Relaxed structures: Sr2Ca3Zn2

One point defect at a time was put into Sr2Ca3Zn2: Ca vacancy (4-fold site); Sr-on-Ca antisite (3-fold site). The perfect cell has 35 atoms. Its lattice was held, and the atoms relaxed.

Sr2Ca3Zn2 (P-1), relaxed in r2SCAN:
{"group": "P-1", "cell": {"a": 4.44, "b": 6.903, "c": 9.44, "alpha": 70.95, "beta": 76.4, "gamma": 71.24}, "sites": [["Ca", "1a", 0, 0, 0], ["Ca", "2i", 0.1266, 0.181, 0.5656], ["Sr", "2i", 0.343, 0.513, 0.8002], ["Zn", "2i", 0.3434, 0.0908, 0.2234]]}

Sr2Ca3Zn2 (P-1), relaxed in PBEsol:
{"group": "P-1", "cell": {"a": 4.404, "b": 6.774, "c": 9.23, "alpha": 70.44, "beta": 76.2, "gamma": 71.03}, "sites": [["Ca", "1a", 0, 0, 0], ["Ca", "2i", 0.1269, 0.1815, 0.5642], ["Sr", "2i", 0.3448, 0.5078, 0.8023], ["Zn", "2i", 0.3437, 0.0937, 0.2204]]}

A neutral Ca vacancy (4-fold site) in Sr2Ca3Zn2 (P-1), 35-atom cell, relaxed in r2SCAN:
{"group": "P-1", "cell": {"a": 10.675, "b": 11.338, "c": 12.882, "alpha": 113.23, "beta": 99.59, "gamma": 108.44}, "sites": [["Ca", "2i", 0.0138, 0.5798, 0.1617], ["Ca", "2i", 0.1907, 0.6212, 0.6337], ["Ca", "2i", 0.2191, 0.213, 0.788], ["Ca", "2i", 0.2216, 0.7897, 0.9524], ["Ca", "2i", 0.3768, 0.81, 0.4379], ["Ca", "2i", 0.409, 0.4059, 0.5964], ["Ca", "2i", 0.4368, 0.9955, 0.7577], ["Sr", "2i", 0.0125, 0.8147, 0.4951], ["Sr", "2i", 0.1679, 0.3667, 0.2906], ["Sr", "2i", 0.1863, 0.0021, 0.2771], ["Sr", "2i", 0.3719, 0.5773, 0.0965], ["Sr", "2i", 0.3961, 0.2081, 0.0832], ["Zn", "2i", 0.0759, 0.2943, 0.998], ["Zn", "2i", 0.1383, 0.914, 0.7842], ["Zn", "2i", 0.2863, 0.5161, 0.8106], ["Zn", "2i", 0.3163, 0.0905, 0.5691], ["Zn", "2i", 0.4946, 0.2766, 0.3684]]}

A neutral Ca vacancy (4-fold site) in Sr2Ca3Zn2 (P-1), 35-atom cell, relaxed in PBEsol:
{"group": "P-1", "cell": {"a": 10.421, "b": 11.135, "c": 12.738, "alpha": 113.54, "beta": 100.21, "gamma": 107.64}, "sites": [["Ca", "2i", 0.013, 0.5797, 0.1606], ["Ca", "2i", 0.1893, 0.6219, 0.6346], ["Ca", "2i", 0.2187, 0.2139, 0.7888], ["Ca", "2i", 0.222, 0.79, 0.9529], ["Ca", "2i", 0.3753, 0.8112, 0.4368], ["Ca", "2i", 0.4092, 0.4067, 0.5971], ["Ca", "2i", 0.435, 0.995, 0.7576], ["Sr", "2i", 0.0102, 0.8152, 0.4952], ["Sr", "2i", 0.1708, 0.3705, 0.2942], ["Sr", "2i", 0.1832, 0.0021, 0.2732], ["Sr", "2i", 0.3741, 0.5777, 0.0984], ["Sr", "2i", 0.3904, 0.206, 0.0818], ["Zn", "2i", 0.0784, 0.2906, 0.9996], ["Zn", "2i", 0.1333, 0.917, 0.7876], ["Zn", "2i", 0.2906, 0.5175, 0.8126], ["Zn", "2i", 0.3134, 0.092, 0.5676], ["Zn", "2i", 0.4959, 0.2782, 0.3705]]}

A neutral Sr-on-Ca antisite (3-fold site) in Sr2Ca3Zn2 (P-1), 35-atom cell, relaxed in r2SCAN:
35
Lattice="4.0655 -4.4404 -8.8149 -2.4702 6.6607 -8.8369 6.5357 11.1011 0.022" pbc="T T T"
Sr 5.281 6.689 -15.898
Zn 2.843 4.455 -15.702
Sr 1.474 2.193 -13.776
Ca 1.499 6.637 -13.821
Ca 8.027 8.893 -13.823
Ca 4.184 8.9 -12.666
Ca 4.224 4.482 -12.637
Zn 2.941 6.67 -10.816
Zn 9.408 8.87 -10.795
Zn 2.905 11.105 -10.779
Zn 3.014 2.202 -10.735
Sr 6.909 6.691 -10.577
Sr 0.424 8.852 -10.569
Sr 0.4 4.462 -10.504
Sr 6.893 11.095 -10.505
Ca 4.06 -4.421 -8.828
Ca 4.064 -0.094 -8.823
Ca 4.059 4.491 -8.817
Ca 4.043 8.87 -8.815
Ca 4.041 13.359 -8.827
Sr 1.266 2.188 -7.075
Sr 7.664 4.44 -7.077
Sr 1.254 6.664 -7.013
Sr 7.679 8.874 -7.043
Zn 5.148 2.199 -6.893
Zn -1.206 4.4 -6.935
Zn 5.211 11.124 -6.886
Zn 5.15 6.673 -6.798
Ca 3.953 4.41 -4.974
Ca 3.947 8.942 -4.979
Ca 0.163 4.357 -3.824
Ca 6.581 6.684 -3.785
Ca 6.66 11.101 -3.811
Zn 5.324 8.912 -1.947
Sr 2.807 6.655 -1.769

A neutral Sr-on-Ca antisite (3-fold site) in Sr2Ca3Zn2 (P-1), 35-atom cell, relaxed in PBEsol:
35
Lattice="3.9541 -4.4042 -8.5771 -2.4517 6.6063 -8.6212 6.4059 11.0105 0.0441" pbc="T T T"
Sr 5.152 6.634 -15.488
Zn 2.739 4.413 -15.324
Ca 1.424 6.582 -13.456
Sr 1.39 2.175 -13.413
Ca 7.819 8.829 -13.431
Ca 4.09 4.436 -12.313
Ca 4.057 8.825 -12.341
Zn 2.84 6.616 -10.507
Zn 9.175 8.802 -10.463
Zn 2.808 11.011 -10.467
Zn 2.895 2.183 -10.43
Sr 6.703 6.635 -10.268
Sr 0.351 8.778 -10.282
Sr 0.328 4.428 -10.231
Sr 6.689 11.001 -10.201
Ca 3.944 -4.384 -8.59
Ca 3.956 -0.082 -8.585
Ca 3.949 4.444 -8.578
Ca 3.933 8.796 -8.572
Ca 3.932 13.249 -8.589
Sr 1.238 2.173 -6.911
Sr 7.52 4.405 -6.887
Sr 7.532 8.805 -6.853
Zn -1.206 4.372 -6.787
Sr 1.231 6.608 -6.846
Zn 5.044 2.181 -6.717
Zn 5.088 11.031 -6.711
Zn 5.039 6.615 -6.632
Ca 3.858 4.37 -4.821
Ca 3.851 8.864 -4.824
Ca 0.144 4.332 -3.738
Ca 6.437 6.626 -3.679
Ca 6.51 11.019 -3.706
Zn 5.208 8.842 -1.856
Sr 2.726 6.598 -1.699
